Relaxed structures: Zn2V2O7

In Zn2V2O7, every V atom was replaced by P or As. Each began in the structure of Zn2V2O7, and the atoms and the lattice relaxed within its symmetry.

Zn2P2O7 (C2/m), unstable to distortion according to a learned potential, relaxed in PBE (GPAW) (doubtful):
{"group": "C2/m", "cell": {"a": 6.691, "b": 8.389, "c": 4.58, "beta": 105.35}, "sites": [["O", "2a", 0, 0, 0], ["O", "4i", 0.1177, 0.5, 0.7861], ["O", "8j", 0.2209, 0.153, 0.7221], ["P", "4i", 0.2142, 0, 0.9066], ["Zn", "4h", 0, 0.3095, 0.5]]}
